Crystal record: Cu2ClBr (P213)

The starting structure is that of CuBr (Pa-3), with half of the Br replaced by Cl in one ordered arrangement.

We optimised the atoms and lattice with plane-wave LDA in VASP, keeping the symmetry. We then ran the hybrid PBE0 (VASP) on the result. For comparison we relaxed it with the machine-learned potential PET-MAD-S 1.6.

Computing times, on virtual CPUs of a shared server
Method | k-points | One run
LDA (VASP) | 4×4×4 | not given
MS2 (GPAW) | 4×4×4 | 20 min on 8 CPUs
PBE0 (VASP) | 2×2×2 | not given
PET-MAD-S 1.6 | n/a | under 1 s on 1 CPU
One run is the wall time to compute the 16-atom cell from scratch, at fixed geometry with those k-points, plus any analysis of its bands, orbitals and charges, which differs between methods.

The formation energy's elemental references include the Br2 molecule.

Method | Band gap (eV) | Formation energy (eV/atom) | Volume per atom (Å³) | Bulk modulus (GPa)
LDA | 0.33 | −0.464 | 17.33 | n/a
PBE0 | 2.79 | n/a | n/a | n/a
PET-MAD-S 1.6 | n/a | −0.441 | 18.72 | 61

In LDA the gap is direct; the valence edge is mainly Cu d. The tight-binding model GFN1-xTB disagrees on the volume per atom, giving 20.43 Å³.

At 0 K, PET-MAD-S 1.6 finds no imaginary vibration at the zone centre.

The crystal is cubic (P213). Its primitive cell in POSCAR format:
Cu2ClBr
1.0
6.5214 0 0
0 6.5214 0
0 0 6.5214
Cl Cu Br
4 8 4
Direct
0.8423 0.8423 0.8423
0.6577 0.1577 0.3423
0.3423 0.6577 0.1577
0.1577 0.3423 0.6577
0.6288 0.6288 0.6288
0.8712 0.3713 0.1288
0.1288 0.8712 0.3713
0.3713 0.1288 0.8712
0.3927 0.3927 0.3927
0.1073 0.6073 0.8927
0.8927 0.1073 0.6073
0.6073 0.8927 0.1073
0.1661 0.1661 0.1661
0.3339 0.8339 0.6661
0.6661 0.3339 0.8339
0.8339 0.6661 0.3339